Relaxed structures: Cd5SSe2Te2

The amount of In in Cd5SSe2Te2 was varied, by putting it in place of one Cd atom (next to 1 Se and 3 Te) in cells of 30 and 10 atoms. In each cell the atoms and the lattice relaxed.

In substituting for Cd (next to 1 Se and 3 Te) in Cd5SSe2Te2 (R3m), 6.67% In, spin-polarized, relaxed in PBE (VASP):
30
Lattice="-0.001 -7.7567 -0.0008 -6.718 3.8774 -0.0008 2.2364 1.2912 -18.3473" pbc="T T T"
Cd -4.485 -2.59 -18.043
Cd -0.003 -2.58 -18.04
Cd -2.236 1.288 -18.04
S -0.002 -5.173 -17.461
S -2.242 -1.294 -17.459
S -4.481 2.585 -17.461
Cd -0.002 -5.173 -14.879
Cd -2.244 -1.296 -14.876
Cd -4.481 2.585 -14.879
Te -2.242 -3.882 -13.769
Te -4.483 -0.001 -13.769
Te -0.003 -0.002 -13.768
Cd -2.241 -3.886 -10.902
Cd -4.486 0.002 -10.902
Cd 0.006 0.003 -10.901
Se -4.475 -2.584 -10.053
Se -0.007 -2.583 -10.052
Se -2.24 1.285 -10.052
Cd -4.506 -2.601 -7.378
Cd 0.017 -2.6 -7.378
Cd -2.243 1.315 -7.378
Se -0.005 -5.173 -6.514
Se -2.244 -1.296 -6.501
Se -4.483 2.583 -6.514
Cd 0 -5.171 -3.862
Cd -4.478 2.585 -3.862
In -2.239 -1.293 -3.827
Te -2.24 -3.879 -2.664
Te -4.479 -0.001 -2.664
Te 0.001 0.001 -2.664

In substituting for Cd (next to 1 Se and 3 Te) in Cd5SSe2Te2 (R3m), 20% In, relaxed in PBE (VASP):
10
Lattice="-2.2411 -3.8817 0 4.4822 0 0 0 2.5878 18.7049" pbc="T T T"
Cd 0 0 0.399
S 0 -2.588 0.988
Cd 0 -2.588 3.57
Te 2.241 -1.294 4.679
Cd 2.241 -1.294 7.543
Se 0 0 8.392
Cd 0 0 11.068
Se 2.241 1.294 11.977
In 2.241 1.294 14.749
Te 2.241 -1.294 16.131
